Crystal record: LiAg2Sn (P42/mmc)

This crystal was built from LiPd2Sn (Fm-3m) by replacing Pd by Ag, then rearranging the Li and Sn atoms into a pattern of space group P42/mmc.

Method
r2SCAN: meta-GGA DFT (our DFT code), gave the structure
PBEsol: plane-wave DFT (our DFT code), relaxed for itself
MACE-MPA-0: machine-learned potential, relaxed for itself

Computing times, on virtual CPUs of a shared Intel Xeon (Granite Rapids) server
Method | k-points | One run
r2SCAN (our DFT code) | 5×5×5 | 2.1 min on 1 CPU
r2SCAN (VASP) | 5×5×5 | not given
PBEsol (our DFT code) | 5×5×5 | 1.9 min on 1 CPU
MACE-MPA-0 | n/a | under 1 s on 1 CPU
One run is the wall time to compute the 16-atom cell from scratch, at fixed geometry with those k-points, plus any analysis of its bands, orbitals and charges, which differs between methods.

The density of states is a broadened average over interpolated bands, and can be 20% or more from the value at the Fermi level itself.

Structure
The crystal is tetragonal, P42/mmc (No. 131), with a = 6.678 Å, c = 6.579 Å. Its sites are Li 2c (0, 1/2, 0), 2b (1/2, 1/2, 0); Sn 2a (0, 0, 0), 2d (1/2, 0, 0); Ag 8n (0.271, 0.271, 1/4).

Properties
Formation energy (eV/atom): r2SCAN gives −0.089, PBEsol gives −0.161, MACE-MPA-0 gives −0.148
Volume per atom (Å³): r2SCAN gives 18.34, PBEsol gives 17.77, MACE-MPA-0 gives 18.81
Bulk modulus (GPa): PBEsol gives 69, MACE-MPA-0 gives 53
Density of states within 0.4 eV of E_F (states/eV per atom): r2SCAN gives 0.23, PBEsol gives 0.24

It has no band gap in r2SCAN.

Experiment
A sample of this composition has been made, with a cell that fits Fm-3m (Wu et al., 2003).

Stability
At 0 K, MACE-MPA-0 finds no imaginary vibration at the zone centre. In r2SCAN another ordering, of space group Fm-3m, lies 103 meV/atom lower.